Relaxed structures: Ta5Mn4Ir

A uniaxial stress strained Ta5Mn4Ir along [110]. Positive strain is tensile. The atoms and the rest of the lattice relaxed, so that the only stress is the imposed one.

Ta5Mn4Ir (P4/mmm), relaxed in PBEsol:
{"group": "P4/mmm", "cell": {"a": 3.001, "c": 15.832}, "sites": [["Ir", "1d", 0.5, 0.5, 0.5], ["Mn", "2h", 0.5, 0.5, 0.0959], ["Mn", "2h", 0.5, 0.5, 0.2882], ["Ta", "1a", 0, 0, 0], ["Ta", "2g", 0, 0, 0.1923], ["Ta", "2g", 0, 0, 0.385]]}

Ta5Mn4Ir (P4/mmm), -1.2% uniaxial strain along [110], relaxed in r2SCAN:
{"group": "Cmmm", "cell": {"a": 4.246, "b": 4.309, "c": 15.819}, "sites": [["Ir", "2c", 0, 0.5, 0.5], ["Mn", "4l", 0, 0.5, 0.0966], ["Mn", "4l", 0, 0.5, 0.2905], ["Ta", "2a", 0, 0, 0], ["Ta", "4k", 0, 0, 0.1931], ["Ta", "4k", 0, 0, 0.3858]]}

Ta5Mn4Ir (P4/mmm), -1.2% uniaxial strain along [110], relaxed in PBEsol:
{"group": "Cmmm", "cell": {"a": 4.193, "b": 4.266, "c": 15.885}, "sites": [["Ir", "2c", 0, 0.5, 0.5], ["Mn", "4l", 0, 0.5, 0.0957], ["Mn", "4l", 0, 0.5, 0.2877], ["Ta", "2a", 0, 0, 0], ["Ta", "4k", 0, 0, 0.1921], ["Ta", "4k", 0, 0, 0.3848]]}

Ta5Mn4Ir (P4/mmm), +1.2% uniaxial strain along [110], relaxed in r2SCAN:
{"group": "Cmmm", "cell": {"a": 4.291, "b": 4.349, "c": 15.615}, "sites": [["Ir", "2c", 0, 0.5, 0.5], ["Mn", "4l", 0, 0.5, 0.0974], ["Mn", "4l", 0, 0.5, 0.2931], ["Ta", "2a", 0, 0, 0], ["Ta", "4k", 0, 0, 0.1942], ["Ta", "4k", 0, 0, 0.3874]]}

Ta5Mn4Ir (P4/mmm), +1.2% uniaxial strain along [110], relaxed in PBEsol:
{"group": "Cmmm", "cell": {"a": 4.224, "b": 4.295, "c": 15.776}, "sites": [["Ir", "2c", 0, 0.5, 0.5], ["Mn", "4l", 0, 0.5, 0.096], ["Mn", "4l", 0, 0.5, 0.2888], ["Ta", "2a", 0, 0, 0], ["Ta", "4k", 0, 0, 0.1925], ["Ta", "4k", 0, 0, 0.3853]]}

Ta5Mn4Ir (P4/mmm), +2.4% uniaxial strain along [110], relaxed in r2SCAN:
{"group": "Cmmm", "cell": {"a": 4.296, "b": 4.401, "c": 15.47}, "sites": [["Ir", "2c", 0, 0.5, 0.5], ["Mn", "4l", 0, 0.5, 0.0981], ["Mn", "4l", 0, 0.5, 0.2951], ["Ta", "2a", 0, 0, 0], ["Ta", "4k", 0, 0, 0.1952], ["Ta", "4k", 0, 0, 0.389]]}

Ta5Mn4Ir (P4/mmm), +2.4% uniaxial strain along [110], relaxed in PBEsol:
{"group": "Cmmm", "cell": {"a": 4.206, "b": 4.346, "c": 15.716}, "sites": [["Ir", "2c", 0, 0.5, 0.5], ["Mn", "4l", 0, 0.5, 0.0962], ["Mn", "4l", 0, 0.5, 0.2894], ["Ta", "2a", 0, 0, 0], ["Ta", "4k", 0, 0, 0.1928], ["Ta", "4k", 0, 0, 0.3857]]}

Ta5Mn4Ir (P4/mmm), +2.4% uniaxial strain along [110], other dimensions held, relaxed in r2SCAN:
{"group": "Cmmm", "cell": {"a": 4.298, "b": 4.401, "c": 15.72}, "sites": [["Ir", "2c", 0, 0.5, 0.5], ["Mn", "4l", 0, 0.5, 0.0975], ["Mn", "4l", 0, 0.5, 0.2933], ["Ta", "2a", 0, 0, 0], ["Ta", "4k", 0, 0, 0.1942], ["Ta", "4k", 0, 0, 0.3875]]}

Ta5Mn4Ir (P4/mmm), +2.4% uniaxial strain along [110], other dimensions held, relaxed in PBEsol:
{"group": "Cmmm", "cell": {"a": 4.244, "b": 4.346, "c": 15.832}, "sites": [["Ir", "2c", 0, 0.5, 0.5], ["Mn", "4l", 0, 0.5, 0.0962], ["Mn", "4l", 0, 0.5, 0.2893], ["Ta", "2a", 0, 0, 0], ["Ta", "4k", 0, 0, 0.1927], ["Ta", "4k", 0, 0, 0.3856]]}
